Crystal record: BaTl2S4 (Cccm)

BaTl2S4 was derived from BaIn2Te4 (Cccm) by replacing In by Tl, then replacing Te by S.

Our DFT code relaxed the cell in r2SCAN, with our DFT code's soft PAW datasets, plane waves to 500 eV, Gaussian smearing of 0.1 eV. A copy was also relaxed with the hybrid HSE06 (our DFT code), PBEsol (our DFT code) and the machine-learned potential PET-OMat-S.

Computing times, on virtual CPUs of a shared AMD EPYC server
Method | k-points | One run
r2SCAN (our DFT code) | 5×5×2 | 1.8 min on 1 CPU
PBEsol (our DFT code) | 5×5×2 | 47 s on 1 CPU
r2SCAN+D3(BJ) (VASP) | 5×5×2 | not given
HSE06 (our DFT code) | 4×4×2 | 90 s on 2 CPUs
PET-OMat-S | n/a | under 1 s on 1 CPU
One run is the wall time to compute the 14-atom cell from scratch, at fixed geometry with those k-points, plus any analysis of its bands, orbitals and charges, which differs between methods. Semilocal runs correct the energies, forces and stresses of HSE06 (our DFT code) for a coarse k-mesh, and a single run's time leaves them out.

Spin-orbit coupling is left out of the properties listed below, though the crystal holds Tl. The formation energy's elemental references include the S8 molecule. The HSE06 k-mesh is coarse, which can put its gap about 0.05 eV off.

Property | r2SCAN | HSE06 | PBEsol | PET-OMat-S
Band gap (eV) | 1.76 | 2.49 | 1.38 | n/a
Formation energy (eV/atom) | −0.926 | −0.843 | −0.770 | −0.724
Volume per atom (Å³) | 29.33 | 29.38 | 28.07 | 30.31
Bulk modulus (GPa) | n/a | n/a | 32 | 26
Harmonic-mean electron mass (m_e) | 0.496 | n/a | 0.460 | n/a
Harmonic-mean hole mass (m_e) | 0.77 | 0.78 | 0.67 | n/a
Shear modulus (GPa) | n/a | n/a | 15 | 13
Debye temperature from elasticity (K) | n/a | n/a | 177 | 166

In r2SCAN the gap is indirect; the valence edge is mainly S p; the conduction edge is mainly S p and Tl s. r2SCAN-L in the program VASP has no result, as it failed a test of convergence.

At 0 K, r2SCAN finds no imaginary vibration at the zone centre.

Orthorhombic, Cccm (No. 66), with a = 6.775 Å, b = 10.895 Å, c = 11.128 Å
Tl 8l (0.004, 0.7150, 0)
S 8k (1/4, 1/4, 0.3283), 8l (0.213, 0.0771, 0)
Ba 4a (0, 0, 1/4)

Ba has 8 S at 3.25 to 3.32 Å; Tl has 4 S at 2.48 to 2.70 Å.